Relaxed structures: Pt3Ge2Si2

In Pt3Ge2Si2, one Ge atom in 10 was replaced by Ga, In or Sb. All runs used one cell of 35 atoms, in which the atoms and the lattice relaxed.

Pt3Ge2Si2 (P-1), relaxed in r2SCAN:
{"group": "P-1", "cell": {"a": 3.794, "b": 5.119, "c": 6.419, "alpha": 102.01, "beta": 107.17, "gamma": 90.01}, "sites": [["Ge", "2i", 0.4479, 0.2713, 0.8964], ["Pt", "1a", 0, 0, 0], ["Pt", "2i", 0.1978, 0.7858, 0.3951], ["Si", "2i", 0.1882, 0.309, 0.3763]]}

Pt3Ge2Si2 (P-1), relaxed in PBEsol:
{"group": "P-1", "cell": {"a": 3.786, "b": 5.1, "c": 6.377, "alpha": 101.95, "beta": 107.26, "gamma": 90.05}, "sites": [["Ge", "2i", 0.4471, 0.2706, 0.8942], ["Pt", "1a", 0, 0, 0], ["Pt", "2i", 0.1989, 0.7904, 0.3975], ["Si", "2i", 0.187, 0.3108, 0.374]]}

Pt3Ge2Si2 (P-1), relaxed in HSE06:
{"group": "P-1", "cell": {"a": 3.794, "b": 5.108, "c": 6.379, "alpha": 102.25, "beta": 107.26, "gamma": 90.03}, "sites": [["Ge", "2i", 0.4475, 0.2698, 0.8954], ["Pt", "1a", 0, 0, 0], ["Pt", "2i", 0.1979, 0.7891, 0.3954], ["Si", "2i", 0.1885, 0.3124, 0.3765]]}

Ga substituting for Ge in Pt3Ge2Si2 (P-1), 1 in 10, relaxed in r2SCAN:
35
Lattice="6.1478 5.6702 0.0113 7.2586 -1.8912 -4.9941 -5.034 5.6656 -5.0063" pbc="T T T"
Pt 8.375 9.439 -9.984
Pt 5.694 5.697 -8.934
Ge 7.437 7.547 -8.627
Si 4.211 3.787 -8.455
Si 4.173 7.558 -8.446
Si 5.297 1.89 -6.546
Si 5.313 5.669 -6.545
Si 5.288 9.434 -6.521
Ge 8.172 3.791 -6.375
Ge 8.248 7.543 -6.369
Ge 2.089 9.467 -6.371
Ge 2.014 5.652 -6.33
Pt 3.787 3.783 -6.07
Pt -2.348 5.683 -6.062
Pt 3.766 7.535 -6.073
Pt 9.944 5.65 -6.042
Pt 7.26 1.887 -4.986
Pt 1.11 3.73 -5.011
Pt 7.27 5.693 -4.985
Pt 1.118 7.585 -5.012
Pt 4.606 1.899 -3.915
Pt -1.579 3.754 -3.939
Pt 10.735 3.765 -3.904
Pt 4.585 5.665 -3.922
Ga 0.157 5.66 -3.677
Ge 6.313 -0.011 -3.619
Ge 0.148 1.894 -3.621
Ge 6.334 3.793 -3.64
Si 3.063 3.775 -3.455
Si 3.089 0.005 -3.448
Si 3.059 7.542 -3.438
Si 4.192 1.906 -1.53
Si 4.191 5.656 -1.533
Ge 0.935 1.886 -1.349
Pt 2.662 3.791 -1.068

Ga substituting for Ge in Pt3Ge2Si2 (P-1), 1 in 10, relaxed in PBEsol:
35
Lattice="6.1008 5.6613 0.0134 7.2009 -1.8878 -4.9766 -4.9948 5.6542 -4.9896" pbc="T T T"
Pt 2.21 3.762 -9.96
Pt 5.639 5.685 -8.923
Ge 7.365 7.535 -8.599
Si 4.159 3.78 -8.415
Si 4.125 7.545 -8.406
Si 5.273 1.887 -6.533
Si 5.288 5.658 -6.529
Si 5.264 9.416 -6.507
Ge 8.123 3.786 -6.356
Ge 2.01 5.64 -6.303
Ge 8.197 7.531 -6.342
Ge 2.084 9.449 -6.342
Pt 3.768 3.777 -6.023
Pt 9.879 5.643 -5.995
Pt -2.317 5.67 -6.02
Pt 3.747 7.52 -6.027
Pt 7.204 1.886 -4.969
Pt 1.1 3.719 -4.993
Pt 7.214 5.684 -4.966
Pt 1.109 7.571 -4.993
Pt 4.56 1.896 -3.925
Pt -1.581 3.747 -3.948
Pt 10.641 3.761 -3.912
Pt 4.54 5.654 -3.93
Ga 0.14 5.648 -3.672
Ge 6.252 -0.009 -3.609
Ge 0.132 1.887 -3.61
Ge 6.273 3.787 -3.629
Si 3.047 0.005 -3.427
Si 3.021 3.769 -3.433
Si 3.018 7.528 -3.415
Si 4.174 1.904 -1.535
Si 4.176 5.647 -1.535
Ge 0.943 1.884 -1.34
Pt 2.65 3.786 -1.041

Ga substituting for Ge in Pt3Ge2Si2 (P-1), 1 in 10, relaxed in HSE06:
35
Lattice="6.1118 5.6597 0.0012 7.2252 -1.8887 -5.0003 -4.9949 5.6538 -4.9879" pbc="T T T"
Pt 5.675 5.687 -8.944
Ge 7.406 7.529 -8.632
Si 4.192 3.782 -8.434
Si 4.155 7.539 -8.42
Si 5.285 1.888 -6.562
Si 5.304 5.66 -6.558
Si 5.272 9.412 -6.533
Ge 8.137 3.79 -6.37
Ge 8.234 7.527 -6.378
Ge 2.103 9.451 -6.362
Ge 2.01 5.634 -6.317
Pt 3.776 3.78 -6.051
Pt 3.75 7.513 -6.053
Pt 9.902 5.634 -6.032
Pt -2.321 5.678 -6.033
Pt 7.228 1.882 -4.989
Pt 1.111 3.706 -5.007
Pt 7.239 5.697 -4.988
Pt 1.121 7.574 -5.008
Pt 1.118 11.306 -4.982
Pt 4.592 1.897 -3.934
Pt -1.57 3.747 -3.945
Pt 10.678 3.751 -3.93
Pt 4.568 5.649 -3.94
Ge 6.305 3.79 -3.653
Ga 0.162 5.645 -3.677
Ge 6.273 -0.015 -3.629
Ge 0.134 1.89 -3.609
Si 3.073 0.007 -3.432
Si 3.042 3.764 -3.441
Si 3.04 7.524 -3.42
Si 4.178 1.908 -1.554
Si 4.179 5.64 -1.555
Ge 0.936 1.883 -1.34
Pt 2.645 3.787 -1.058

In substituting for Ge in Pt3Ge2Si2 (P-1), 1 in 10, relaxed in r2SCAN:
35
Lattice="6.1718 5.688 0.0049 7.2958 -1.901 -5.0248 -5.0465 5.6815 -5.0128" pbc="T T T"
Pt 5.681 5.765 -8.98
Ge 7.478 7.566 -8.7
Si 4.231 3.813 -8.513
Si 4.178 7.589 -8.465
Si 5.319 1.892 -6.576
Si 5.359 5.713 -6.574
Ge 8.365 7.543 -6.468
Si 5.321 9.434 -6.537
Ge 2.138 9.532 -6.427
Ge 2.006 5.642 -6.332
Ge 8.23 3.815 -6.23
Pt 3.845 3.819 -6.126
Pt -2.322 5.708 -6.075
Pt 10.021 5.655 -6.066
Pt 3.785 7.541 -6.105
Pt 1.154 3.618 -5.081
Pt 1.155 7.673 -5.089
Pt 7.291 1.861 -4.983
Pt 7.308 5.791 -4.994
Pt -1.668 3.713 -3.957
Pt 4.641 1.917 -3.93
Pt 10.765 3.766 -3.928
Pt 4.582 5.655 -3.937
Ge 6.384 3.83 -3.692
Ge 6.326 -0.037 -3.626
Ge 0.094 1.908 -3.605
In 0.197 5.652 -3.65
Si 3.125 0.03 -3.458
Si 3.072 3.754 -3.48
Si 3.053 7.526 -3.448
Si 4.224 1.931 -1.542
Si 4.209 5.657 -1.546
Ge 0.937 1.895 -1.346
Pt 2.679 3.796 -1.084
Pt 6.167 5.687 -0.004

In substituting for Ge in Pt3Ge2Si2 (P-1), 1 in 10, relaxed in PBEsol:
35
Lattice="6.1223 5.679 0.006 7.2378 -1.8995 -5.0011 -5.0102 5.676 -4.9942" pbc="T T T"
Pt 5.629 5.749 -8.963
Ge 7.398 7.561 -8.667
Si 4.178 3.809 -8.46
Si 4.13 7.577 -8.423
Si 5.3 1.892 -6.561
Si 5.328 5.703 -6.553
Si 5.285 9.421 -6.52
Ge 8.309 7.531 -6.44
Ge 2.126 9.515 -6.396
Ge 1.997 5.629 -6.296
Ge 8.19 3.815 -6.198
Pt 3.826 3.805 -6.066
Pt 3.752 7.525 -6.061
Pt -2.3 5.7 -6.03
Pt 9.959 5.655 -6.011
Pt 1.14 3.608 -5.06
Pt 1.138 7.661 -5.064
Pt 7.232 1.863 -4.969
Pt 7.247 5.786 -4.972
Pt -1.672 3.715 -3.971
Pt 4.598 1.913 -3.936
Pt 10.669 3.762 -3.935
Pt 4.534 5.652 -3.946
Ge 6.318 3.825 -3.68
Ge 6.264 -0.03 -3.612
Ge 0.072 1.905 -3.59
In 0.186 5.64 -3.629
Si 3.03 3.751 -3.458
Si 3.081 0.029 -3.435
Si 3.008 7.516 -3.423
Si 4.201 1.924 -1.545
Si 4.19 5.65 -1.548
Ge 0.944 1.892 -1.337
Pt 2.662 3.791 -1.057
Pt 6.119 5.681 0

In substituting for Ge in Pt3Ge2Si2 (P-1), 1 in 10, relaxed in HSE06:
35
Lattice="6.1422 5.6636 -0.0023 7.2698 -1.8962 -5.0309 -5.018 5.6588 -5.0003" pbc="T T T"
Pt 5.682 5.736 -8.992
Ge 7.455 7.533 -8.711
Si 4.214 3.805 -8.5
Si 4.161 7.541 -8.447
Si 5.31 1.888 -6.595
Si 5.365 5.697 -6.591
Si 5.299 9.38 -6.55
Ge 8.378 7.516 -6.499
Ge 2.154 9.488 -6.424
Ge 1.976 5.597 -6.318
Ge 8.183 3.817 -6.217
Pt 3.842 3.818 -6.113
Pt 9.988 5.623 -6.055
Pt -2.306 5.692 -6.052
Pt 3.761 7.482 -6.091
Pt 1.151 3.556 -5.077
Pt 1.15 7.641 -5.088
Pt 7.266 1.849 -4.985
Pt 7.285 5.815 -4.998
Pt -1.667 3.702 -3.97
Pt 10.715 3.736 -3.952
Pt 4.567 5.617 -3.951
Pt 4.635 1.925 -3.946
Ge 6.383 3.829 -3.71
Ge 6.28 -0.041 -3.632
Ge 0.057 1.9 -3.573
In 0.216 5.61 -3.647
Si 3.043 3.731 -3.467
Si 3.116 0.038 -3.444
Si 3.033 7.488 -3.433
Si 4.211 1.932 -1.563
Si 4.201 5.625 -1.563
Ge 0.94 1.889 -1.334
Pt 2.656 3.789 -1.074
Pt 6.138 5.663 -0.012

Sb substituting for Ge in Pt3Ge2Si2 (P-1), 1 in 10, relaxed in r2SCAN:
35
Lattice="6.1464 5.7365 -0.0063 7.2735 -1.9157 -5.0065 -5.0333 5.7478 -5.006" pbc="T T T"
Pt 5.672 5.787 -8.939
Ge 7.439 7.673 -8.685
Si 4.187 3.833 -8.488
Si 4.195 7.671 -8.463
Si 5.298 9.56 -6.563
Si 5.292 1.913 -6.548
Si 5.289 5.765 -6.546
Ge 2.069 5.74 -6.37
Ge 8.222 7.631 -6.398
Ge 2.062 9.591 -6.395
Ge 8.29 3.819 -6.166
Pt 3.813 3.837 -6.107
Pt -2.366 5.744 -6.085
Pt 9.952 5.751 -6.088
Pt 3.787 7.661 -6.091
Pt 1.133 7.714 -5.055
Pt 7.263 1.885 -4.993
Pt 1.149 3.769 -5.048
Pt 7.256 5.763 -4.996
Pt 4.602 1.911 -3.936
Pt -1.597 3.795 -3.937
Pt 10.742 3.831 -3.943
Pt 4.577 5.73 -3.935
Ge 6.32 -0.01 -3.651
Ge 0.161 1.915 -3.652
Ge 6.317 3.828 -3.672
Sb 0.208 5.745 -3.593
Si 3.096 0.014 -3.456
Si 3.099 3.801 -3.473
Si 3.085 7.641 -3.471
Si 4.186 1.909 -1.556
Si 4.168 5.735 -1.557
Ge 0.935 1.913 -1.362
Pt 2.683 3.796 -1.086
Pt 6.137 5.745 -0.023

Sb substituting for Ge in Pt3Ge2Si2 (P-1), 1 in 10, relaxed in PBEsol:
35
Lattice="6.102 5.7239 -0.0055 7.2212 -1.9126 -4.9869 -4.9975 5.7351 -4.9857" pbc="T T T"
Pt 5.624 5.767 -8.929
Ge 7.368 7.655 -8.654
Si 4.14 3.824 -8.443
Si 4.148 7.648 -8.422
Si 5.274 1.912 -6.534
Si 5.266 5.752 -6.531
Si 5.273 9.54 -6.545
Ge 8.179 7.615 -6.372
Ge 2.061 9.57 -6.368
Ge 2.062 5.725 -6.336
Pt 3.795 3.825 -6.056
Ge 8.25 3.811 -6.117
Pt -2.338 5.732 -6.034
Pt 9.897 5.741 -6.041
Pt 3.768 7.642 -6.044
Pt 7.209 1.873 -4.974
Pt 1.136 3.759 -5.028
Pt 7.202 5.757 -4.978
Pt 1.123 7.698 -5.033
Pt 10.648 3.82 -3.954
Pt 4.556 1.907 -3.944
Pt -1.595 3.792 -3.948
Pt 4.531 5.719 -3.946
Ge 6.258 3.82 -3.665
Ge 6.257 -0.014 -3.637
Ge 0.141 1.912 -3.639
Sb 0.206 5.731 -3.565
Si 3.059 3.794 -3.452
Si 3.054 0.015 -3.435
Si 3.046 7.626 -3.449
Si 4.173 1.9 -1.558
Si 4.156 5.722 -1.562
Ge 0.943 1.908 -1.353
Pt 2.678 3.786 -1.06
Pt 6.091 5.731 -0.022

Sb substituting for Ge in Pt3Ge2Si2 (P-1), 1 in 10, relaxed in HSE06:
35
Lattice="6.093 5.7367 -0.0288 7.2299 -1.9173 -5.0111 -4.9805 5.758 -4.9797" pbc="T T T"
Pt 5.66 5.79 -8.95
Ge 7.393 7.685 -8.69
Si 4.174 3.836 -8.458
Si 4.183 7.674 -8.439
Si 5.27 1.916 -6.564
Si 5.264 5.77 -6.565
Si 5.269 9.569 -6.585
Ge 2.072 5.745 -6.353
Ge 8.173 7.639 -6.399
Ge 2.063 9.594 -6.381
Ge 8.246 3.819 -6.161
Pt 3.792 3.839 -6.085
Pt 9.878 5.754 -6.09
Pt 3.765 7.664 -6.073
Pt -2.338 5.751 -6.046
Pt 7.218 1.883 -5.002
Pt 1.147 3.78 -5.035
Pt 7.211 5.767 -5.009
Pt 1.13 7.72 -5.044
Pt 4.576 1.916 -3.955
Pt 10.666 3.833 -3.984
Pt 4.554 5.735 -3.958
Pt -1.561 3.806 -3.941
Ge 6.271 -0.009 -3.667
Ge 6.27 3.831 -3.691
Ge 0.165 1.919 -3.649
Sb 0.213 5.754 -3.587
Si 3.078 3.806 -3.457
Si 3.066 7.65 -3.461
Si 3.078 0.015 -3.436
Si 4.155 1.91 -1.583
Si 4.137 5.741 -1.588
Ge 0.937 1.91 -1.355
Pt 2.658 3.797 -1.076
Pt 6.083 5.744 -0.046
